Relaxed structures: HfZr2N3

The amount of Na in HfZr2N3 was varied, by putting it in place of one Hf atom in cells of 48 and 24 atoms. In each cell the atoms and the lattice relaxed.

Na substituting for Hf in HfZr2N3 (P-3m1), 12.5% Na, relaxed in PBE (VASP):
{"group": "P3m1", "cell": {"a": 6.47, "c": 15.884}, "sites": [["Hf", "1c", "2/3", "1/3", 0.6652], ["Hf", "3d", 0.1664, 0.3327, 0.6658], ["Hf", "3d", 0.5, 0.0001, 0.3342], ["N", "1a", 0, 0, 0.0842], ["N", "1a", 0, 0, 0.5862], ["N", "1b", "1/3", "2/3", 0.2543], ["N", "1b", "1/3", "2/3", 0.7461], ["N", "1c", "2/3", "1/3", 0.4132], ["N", "1c", "2/3", "1/3", 0.9161], ["N", "3d", 0.0032, 0.5016, 0.084], ["N", "3d", 0.1669, 0.3338, 0.9163], ["N", "3d", 0.1737, 0.3475, 0.4168], ["N", "3d", 0.3337, 0.1669, 0.746], ["N", "3d", 0.3479, 0.1739, 0.2506], ["N", "3d", 0.5013, 0.0025, 0.5862], ["Na", "1a", 0, 0, 0.3337], ["Zr", "1a", 0, 0, 0.8328], ["Zr", "1b", "1/3", "2/3", 0.0007], ["Zr", "1b", "1/3", "2/3", 0.5038], ["Zr", "1c", "2/3", "1/3", 0.1635], ["Zr", "3d", 0.1654, 0.3309, 0.1684], ["Zr", "3d", 0.3308, 0.1654, 0.4988], ["Zr", "3d", 0.3329, 0.1664, 0.0002], ["Zr", "3d", 0.5, 0, 0.8329]]}

Na substituting for Hf in HfZr2N3 (P-3m1), 25% Na, relaxed in PBE (VASP):
24
Lattice="1.6243 2.8133 0 -3.2485 0 0 0 0 32.1742" pbc="T T T"
N -1.624 0.938 1.146
Zr 0 1.876 2.586
N 0 0 3.598
Na -1.624 0.938 5.36
N 0 1.876 7.15
Zr 0 0 8.153
N -1.624 0.938 9.617
Hf 0 1.876 10.928
N 0 0 12.153
Zr -1.624 0.938 13.516
N 0 1.876 14.858
Zr 0 0 16.19
N -1.624 0.938 17.501
Zr 0 1.876 18.816
N 0 0 20.196
Hf -1.624 0.938 21.462
N 0 1.876 22.715
Zr 0 0 24.089
N -1.624 0.938 25.461
Hf 0 1.876 26.699
N 0 0 27.974
Zr -1.624 0.938 29.373
N 0 1.876 30.675
Zr 0 0 31.961
